Relaxed structures: Pb2ZrNbO6

The crystal structure of Pb2ZrNbO6 was changed from P4/mmm to R3m or P4mm. The composition was held, and the atoms and the lattice relaxed within each structure's symmetry.

Pb2ZrNbO6 (P4mm), unstable to distortion according to a learned potential, relaxed in PBEsol (VASP):
{"group": "P4mm", "cell": {"a": 5.774, "c": 4.188}, "sites": [["Nb", "1a", 0, 0, 0.544], ["O", "1a", 0, 0, 0.1031], ["O", "1b", 0.5, 0.5, 0.0935], ["O", "4d", 0.2425, 0.2425, 0.6328], ["Pb", "2c", 0, 0.5, 0.998], ["Zr", "1b", 0.5, 0.5, 0.5713]]}
